Relaxed structures: Mg3Zn2O5

In Mg3Zn2O5, one Mg atom in 15 (site 1 of 2) was replaced by Cd, In or Bi. All runs used one cell of 50 atoms, in which the atoms and the lattice relaxed.

Mg3Zn2O5 (I4/mmm), relaxed in r2SCAN+rVV10:
{"group": "I4/mmm", "cell": {"a": 2.985, "c": 21.11}, "sites": [["Mg", "2b", 0, 0, 0.5], ["Mg", "4e", 0, 0, 0.0997], ["O", "2a", 0, 0, 0], ["O", "4e", 0, 0, 0.199], ["O", "4e", 0, 0, 0.4013], ["Zn", "4e", 0, 0, 0.3002]]}

Cd substituting for Mg (site 1 of 2) in Mg3Zn2O5 (I4/mmm), 1 in 15, relaxed in r2SCAN:
{"group": "I4", "cell": {"a": 6.733, "c": 21.266}, "sites": [["Cd", "2a", 0, 0, 0.2993], ["Mg", "2a", 0, 0, 0.5014], ["Mg", "2a", 0, 0, 0.9002], ["Mg", "8c", 0.1003, 0.6982, 0.4011], ["Mg", "8c", 0.1009, 0.6993, 0], ["Mg", "8c", 0.1015, 0.7025, 0.8004], ["O", "2a", 0, 0, 0.1933], ["O", "2a", 0, 0, 0.4056], ["O", "2a", 0, 0, 0.5998], ["O", "2a", 0, 0, 0.8012], ["O", "2a", 0, 0, 0.9991], ["O", "8c", 0.1008, 0.6988, 0.4994], ["O", "8c", 0.1014, 0.6974, 0.0986], ["O", "8c", 0.1021, 0.7003, 0.9007], ["O", "8c", 0.1036, 0.6998, 0.7007], ["O", "8c", 0.1063, 0.6847, 0.3015], ["Zn", "2a", 0, 0, 0.0976], ["Zn", "2a", 0, 0, 0.7003], ["Zn", "8c", 0.1004, 0.6972, 0.1986], ["Zn", "8c", 0.1011, 0.6999, 0.5995]]}

Cd substituting for Mg (site 1 of 2) in Mg3Zn2O5 (I4/mmm), 1 in 15, relaxed in PBEsol:
{"group": "I4", "cell": {"a": 6.74, "c": 21.27}, "sites": [["Cd", "2a", 0, 0, 0.2993], ["Mg", "2a", 0, 0, 0.5018], ["Mg", "2a", 0, 0, 0.9002], ["Mg", "8c", 0.1002, 0.6984, 0.4011], ["Mg", "8c", 0.1009, 0.6993, 0.0003], ["Mg", "8c", 0.1022, 0.7024, 0.8], ["O", "2a", 0, 0, 0.1933], ["O", "2a", 0, 0, 0.4057], ["O", "2a", 0, 0, 0.6002], ["O", "2a", 0, 0, 0.801], ["O", "2a", 0, 0, 0.9992], ["O", "8c", 0.1008, 0.6989, 0.4996], ["O", "8c", 0.1014, 0.6974, 0.0989], ["O", "8c", 0.1021, 0.7003, 0.9007], ["O", "8c", 0.1036, 0.6998, 0.7005], ["O", "8c", 0.106, 0.6848, 0.3013], ["Zn", "2a", 0, 0, 0.0976], ["Zn", "2a", 0, 0, 0.7002], ["Zn", "8c", 0.1003, 0.6974, 0.1985], ["Zn", "8c", 0.1011, 0.6998, 0.5997]]}

Cd substituting for Mg (site 1 of 2) in Mg3Zn2O5 (I4/mmm), 1 in 15, relaxed in r2SCAN+rVV10:
{"group": "I4", "cell": {"a": 6.715, "c": 21.213}, "sites": [["Cd", "2a", 0, 0, 0.2992], ["Mg", "2a", 0, 0, 0.5014], ["Mg", "2a", 0, 0, 0.9002], ["Mg", "8c", 0.1002, 0.6982, 0.4011], ["Mg", "8c", 0.1009, 0.6993, 0], ["Mg", "8c", 0.1017, 0.7025, 0.8004], ["O", "2a", 0, 0, 0.1932], ["O", "2a", 0, 0, 0.4056], ["O", "2a", 0, 0, 0.5999], ["O", "2a", 0, 0, 0.8012], ["O", "2a", 0, 0, 0.999], ["O", "8c", 0.1008, 0.6988, 0.4994], ["O", "8c", 0.1014, 0.6974, 0.0986], ["O", "8c", 0.1021, 0.7002, 0.9007], ["O", "8c", 0.1036, 0.6999, 0.7007], ["O", "8c", 0.1062, 0.6846, 0.3015], ["Zn", "2a", 0, 0, 0.0975], ["Zn", "2a", 0, 0, 0.7003], ["Zn", "8c", 0.1003, 0.6972, 0.1986], ["Zn", "8c", 0.1012, 0.6998, 0.5996]]}

In substituting for Mg (site 1 of 2) in Mg3Zn2O5 (I4/mmm), 1 in 15, relaxed in r2SCAN:
{"group": "I4", "cell": {"a": 6.727, "c": 21.521}, "sites": [["In", "2a", 0, 0, 0.2992], ["Mg", "2a", 0, 0, 0.5004], ["Mg", "2a", 0, 0, 0.9009], ["Mg", "8c", 0.0972, 0.7033, 0.801], ["Mg", "8c", 0.1005, 0.6999, 0.9996], ["Mg", "8c", 0.1014, 0.6962, 0.4021], ["O", "2a", 0, 0, 0.1984], ["O", "2a", 0, 0, 0.402], ["O", "2a", 0, 0, 0.5985], ["O", "2a", 0, 0, 0.8032], ["O", "2a", 0, 0, 0.9981], ["O", "8c", 0.1001, 0.7, 0.4982], ["O", "8c", 0.1004, 0.6987, 0.0975], ["O", "8c", 0.1011, 0.7001, 0.9009], ["O", "8c", 0.1021, 0.6941, 0.3042], ["O", "8c", 0.1027, 0.6995, 0.7026], ["Zn", "2a", 0, 0, 0.0974], ["Zn", "2a", 0, 0, 0.6995], ["Zn", "8c", 0.1007, 0.7008, 0.5985], ["Zn", "8c", 0.1018, 0.6947, 0.1961]]}

In substituting for Mg (site 1 of 2) in Mg3Zn2O5 (I4/mmm), 1 in 15, relaxed in PBEsol:
{"group": "I4", "cell": {"a": 6.737, "c": 21.512}, "sites": [["In", "2a", 0, 0, 0.299], ["Mg", "2a", 0, 0, 0.501], ["Mg", "2a", 0, 0, 0.9008], ["Mg", "8c", 0.0979, 0.7033, 0.8006], ["Mg", "8c", 0.1005, 0.6998, 0], ["Mg", "8c", 0.1013, 0.6963, 0.402], ["O", "2a", 0, 0, 0.198], ["O", "2a", 0, 0, 0.4021], ["O", "2a", 0, 0, 0.5991], ["O", "2a", 0, 0, 0.8027], ["O", "2a", 0, 0, 0.9983], ["O", "8c", 0.1001, 0.7001, 0.4985], ["O", "8c", 0.1003, 0.6988, 0.0979], ["O", "8c", 0.1012, 0.7001, 0.9008], ["O", "8c", 0.102, 0.6938, 0.3038], ["O", "8c", 0.1029, 0.6994, 0.7021], ["Zn", "2a", 0, 0, 0.0974], ["Zn", "2a", 0, 0, 0.6993], ["Zn", "8c", 0.1007, 0.7007, 0.5989], ["Zn", "8c", 0.1017, 0.6947, 0.1961]]}

In substituting for Mg (site 1 of 2) in Mg3Zn2O5 (I4/mmm), 1 in 15, relaxed in r2SCAN+rVV10:
{"group": "I4", "cell": {"a": 6.712, "c": 21.455}, "sites": [["In", "2a", 0, 0, 0.4991], ["Mg", "2a", 0, 0, 0.1009], ["Mg", "2a", 0, 0, 0.7005], ["Mg", "8c", 0.0974, 0.7033, 0.0009], ["Mg", "8c", 0.1005, 0.6999, 0.1997], ["Mg", "8c", 0.1013, 0.6962, 0.602], ["O", "2a", 0, 0, 0.0031], ["O", "2a", 0, 0, 0.1981], ["O", "2a", 0, 0, 0.3981], ["O", "2a", 0, 0, 0.602], ["O", "2a", 0, 0, 0.7986], ["O", "8c", 0.1001, 0.7, 0.6982], ["O", "8c", 0.1004, 0.6986, 0.2976], ["O", "8c", 0.1012, 0.7001, 0.1008], ["O", "8c", 0.1021, 0.6939, 0.5041], ["O", "8c", 0.1029, 0.6995, 0.9025], ["Zn", "2a", 0, 0, 0.2975], ["Zn", "2a", 0, 0, 0.8994], ["Zn", "8c", 0.1008, 0.7007, 0.7987], ["Zn", "8c", 0.1017, 0.6947, 0.3962]]}

Bi substituting for Mg (site 1 of 2) in Mg3Zn2O5 (I4/mmm), 1 in 15, relaxed in r2SCAN:
{"group": "I4", "cell": {"a": 6.745, "c": 21.881}, "sites": [["Bi", "2a", 0, 0, 0.2951], ["Mg", "2a", 0, 0, 0.5], ["Mg", "2a", 0, 0, 0.9021], ["Mg", "8c", 0.097, 0.7059, 0.8028], ["Mg", "8c", 0.1009, 0.6992, 0.9992], ["Mg", "8c", 0.1018, 0.6947, 0.4035], ["O", "2a", 0, 0, 0.1861], ["O", "2a", 0, 0, 0.4037], ["O", "2a", 0, 0, 0.5986], ["O", "2a", 0, 0, 0.8047], ["O", "2a", 0, 0, 0.9993], ["O", "8c", 0.1003, 0.7004, 0.4985], ["O", "8c", 0.1021, 0.7013, 0.9034], ["O", "8c", 0.1023, 0.6938, 0.0958], ["O", "8c", 0.1078, 0.6827, 0.309], ["O", "8c", 0.1083, 0.6979, 0.7042], ["Zn", "2a", 0, 0, 0.0942], ["Zn", "2a", 0, 0, 0.7003], ["Zn", "8c", 0.1017, 0.7022, 0.5961], ["Zn", "8c", 0.103, 0.691, 0.1916]]}

Bi substituting for Mg (site 1 of 2) in Mg3Zn2O5 (I4/mmm), 1 in 15, relaxed in r2SCAN+rVV10:
{"group": "I4", "cell": {"a": 6.732, "c": 21.785}, "sites": [["Bi", "2a", 0, 0, 0.2949], ["Mg", "2a", 0, 0, 0.5002], ["Mg", "2a", 0, 0, 0.902], ["Mg", "8c", 0.0974, 0.7059, 0.8027], ["Mg", "8c", 0.1009, 0.6991, 0.9993], ["Mg", "8c", 0.1017, 0.6948, 0.4034], ["O", "2a", 0, 0, 0.1861], ["O", "2a", 0, 0, 0.4038], ["O", "2a", 0, 0, 0.5989], ["O", "2a", 0, 0, 0.8044], ["O", "2a", 0, 0, 0.9992], ["O", "8c", 0.1003, 0.7004, 0.4985], ["O", "8c", 0.1022, 0.694, 0.0959], ["O", "8c", 0.1022, 0.7013, 0.9031], ["O", "8c", 0.1076, 0.6823, 0.3086], ["O", "8c", 0.1085, 0.6978, 0.704], ["Zn", "2a", 0, 0, 0.0941], ["Zn", "2a", 0, 0, 0.7003], ["Zn", "8c", 0.1018, 0.7021, 0.5965], ["Zn", "8c", 0.1029, 0.691, 0.1919]]}
